Relaxed structures: TaWMo6

One point defect at a time was put into TaWMo6: Mo vacancy (site 1 of 3); Ta-on-Mo antisite (site 3 of 3). The perfect cell has 32 atoms. Its lattice was held, and the atoms relaxed.

TaWMo6 (P4/mmm), relaxed in r2SCAN:
{"group": "P4/mmm", "cell": {"a": 4.482, "c": 6.334}, "sites": [["Mo", "1b", 0, 0, 0.5], ["Mo", "1c", 0.5, 0.5, 0], ["Mo", "4i", 0, 0.5, 0.2525], ["Ta", "1a", 0, 0, 0], ["W", "1d", 0.5, 0.5, 0.5]]}

TaWMo6 (P4/mmm), relaxed in PBEsol:
{"group": "P4/mmm", "cell": {"a": 4.453, "c": 6.297}, "sites": [["Mo", "1b", 0, 0, 0.5], ["Mo", "1c", 0.5, 0.5, 0], ["Mo", "4i", 0, 0.5, 0.2522], ["Ta", "1a", 0, 0, 0], ["W", "1d", 0.5, 0.5, 0.5]]}

A neutral Mo vacancy (site 1 of 3) in TaWMo6 (P4/mmm), 32-atom cell, relaxed in r2SCAN:
{"group": "I4/mmm", "cell": {"a": 8.965, "c": 12.669}, "sites": [["Mo", "2a", 0, 0, 0], ["Mo", "4c", 0, 0.5, 0], ["Mo", "8f", 0.25, 0.25, 0.25], ["Mo", "16n", 0, 0.249, 0.3776], ["Mo", "16n", 0, 0.2496, 0.1239], ["Ta", "4d", 0, 0.5, 0.25], ["Ta", "4e", 0, 0, 0.2519], ["W", "8h", 0.2485, 0.2485, 0.5]]}

A neutral Mo vacancy (site 1 of 3) in TaWMo6 (P4/mmm), 32-atom cell, relaxed in PBEsol:
{"group": "I4/mmm", "cell": {"a": 8.907, "c": 12.594}, "sites": [["Mo", "2b", 0, 0, 0.5], ["Mo", "4c", 0, 0.5, 0], ["Mo", "8f", 0.25, 0.25, 0.25], ["Mo", "16n", 0, 0.2488, 0.1224], ["Mo", "16n", 0, 0.2495, 0.376], ["Ta", "4d", 0, 0.5, 0.25], ["Ta", "4e", 0, 0, 0.2481], ["W", "8h", 0.2486, 0.2486, 0]]}

A neutral Ta-on-Mo antisite (site 3 of 3) in TaWMo6 (P4/mmm), 32-atom cell, relaxed in r2SCAN:
32
Lattice="0 8.9647 0 -8.9647 0 0 4.4824 4.4824 6.3345" pbc="T T T"
Ta -4.482 4.484 0.002
Mo -6.715 6.724 0.006
Mo -2.25 6.724 0.006
Ta -4.482 8.963 0.002
Mo -4.482 2.241 1.6
Ta 0 2.241 1.606
Mo -6.723 4.484 1.598
Mo -2.242 4.484 1.598
Mo -4.482 6.724 1.6
Mo 0 6.724 1.598
Mo -6.723 8.964 1.598
Mo -2.242 8.964 1.598
Mo -4.482 4.49 3.162
Mo 0 4.499 3.18
W -6.721 6.724 3.166
W -2.244 6.724 3.166
Mo 0 8.948 3.18
Mo -4.482 8.957 3.162
W -6.703 11.206 3.183
W -2.262 11.206 3.183
Mo -2.242 4.482 4.734
Mo 2.242 4.482 4.734
Mo -4.482 6.724 4.736
Mo 0 6.724 4.734
Mo -2.242 8.965 4.734
Mo 2.242 8.965 4.734
Mo -4.482 11.206 4.731
Mo 0 11.206 4.738
Mo -2.227 6.724 6.326
Mo 2.227 6.724 6.326
Ta -4.482 8.991 6.317
Ta -4.482 13.421 6.317

A neutral Ta-on-Mo antisite (site 3 of 3) in TaWMo6 (P4/mmm), 32-atom cell, relaxed in PBEsol:
32
Lattice="0 8.9065 0 -8.9065 0 0 4.4533 4.4533 6.2971" pbc="T T T"
Ta -4.453 4.456 0.002
Mo -6.672 6.68 0.006
Mo -2.235 6.68 0.006
Ta -4.453 8.904 0.002
Mo -4.453 2.227 1.589
Ta 0 2.227 1.594
Mo -6.678 4.455 1.587
Mo -2.228 4.455 1.587
Mo -4.453 6.68 1.589
Mo 0 6.68 1.587
Mo -6.678 8.904 1.587
Mo -2.228 8.904 1.587
Mo -4.453 4.461 3.143
W -6.677 6.68 3.147
W -2.23 6.68 3.147
Mo -4.453 8.899 3.143
Mo 0 4.47 3.16
Mo 0 8.89 3.16
W -6.661 11.133 3.163
W -2.246 11.133 3.163
Mo -2.227 4.453 4.708
Mo 2.227 4.453 4.708
Mo -4.453 6.68 4.708
Mo 0 6.68 4.708
Mo -2.227 8.907 4.708
Mo 2.227 8.907 4.708
Mo -4.453 11.133 4.705
Mo 0 11.133 4.713
Mo -2.213 6.68 6.288
Mo 2.213 6.68 6.288
Ta -4.453 8.931 6.281
Ta -4.453 13.336 6.281
